Hexagonal Ti2Cr3AuGa3 from first principles

The starting structure is that of Ti5AuSn3 (P63/mcm), with the Ti on one of its sites replaced by Cr, and Sn replaced by Ga.

Method
VASP relaxed the atoms and the lattice in PBE, with PBE PAW potentials (Ti_pv, Cr_pv, Ga_d, Au), a 520 eV cutoff, Gaussian smearing of 0.1 eV and 4×4×5 k-points along the computed cell's own vectors. The spins are collinear and spin–orbit coupling is left out, so no moment has an orbital part. An atom's moment is the part within a sphere round it, so the atoms' moments needn't add up to the cell's. In a test, such moments on V to Ni lay typically 0.2 to 0.4 μB from measured ordered moments. In a test, a search of spin orders like the one below ended with antiparallel spins for three in four known antiferromagnets, and with parallel ones for seven in eight ferromagnets.

Computing times, on virtual CPUs of a shared Intel Xeon server
Method | k-points | Work | Runs | Total CPU time
PBE (VASP) | 4×4×5 | 1 cell of 18 atoms, relaxed | 5 | 2.6 h
A total includes any relaxation, mostly from another method's geometry, and further runs for band edges, spin states, other properties or references, whose cells and meshes can differ.

A machine-learned potential finds that the relaxed structure, once disturbed, distorts and gains about 8 meV per atom or more. The PBE formation energy is against the pure elements, each relaxed by the same method, and has no fitted corrections. In a test on known compounds, such values lay typically 0.05 eV per atom from measured enthalpies, and over 0.18 in one case of ten. It doesn't show whether the crystal is stable against other compounds.

Results
Net spin moment of the 18-atom cell: PBE gives 15.34 μB
Formation energy: PBE gives −0.054 eV/atom
Volume: PBE gives 15.56 Å³ per atom

In PBE the state given has antiparallel spins that don't cancel, and no gap or one of under 0.1 eV. Its spins started with sizes of 3 μB on Cr. The crystal was first relaxed from a start with parallel spins, and two other patterns of signs were then tried at that geometry. The first state is the one given. The nearest other had antiparallel spins that don't cancel, with a net moment of 9.86 μB for this cell, and lay 38 meV per atom of Cr above it. An order that wasn't tried may lie lower. The relaxation kept the symmetry of the atoms and their starting spins. Any distortions of under 0.02 Å were then averaged out.

Structure
The crystal is hexagonal (P63/mcm). Its 18-atom cell in JSON:
{"lattice_angstrom": [[7.7066, 0.0, 0.0], [-3.8533, 6.6741, 0.0], [0.0, 0.0, 5.4464]], "species": ["Ti", "Ti", "Ti", "Ti", "Cr", "Cr", "Cr", "Cr", "Cr", "Cr", "Ga", "Ga", "Ga", "Ga", "Ga", "Ga", "Au", "Au"], "fractional": [[0.6667, 0.3333, 0.0], [0.3333, 0.6667, 0.0], [0.3333, 0.6667, 0.5], [0.6667, 0.3333, 0.5], [0.0, 0.6803, 0.25], [0.0, 0.3197, 0.75], [0.3197, 0.3197, 0.25], [0.6803, 0.6803, 0.75], [0.6803, 0.0, 0.25], [0.3197, 0.0, 0.75], [0.0, 0.353, 0.25], [0.0, 0.647, 0.75], [0.647, 0.647, 0.25], [0.353, 0.353, 0.75], [0.353, 0.0, 0.25], [0.647, 0.0, 0.75], [0.0, 0.0, 0.0], [0.0, 0.0, 0.5]]}

Spin moments in μB, in the same order of atoms:
PBE: −0.63 −0.63 −0.63 −0.63 2.90 2.90 2.90 2.90 2.90 2.90 −0.04 −0.04 −0.04 −0.04 −0.04 −0.04 0.08 0.08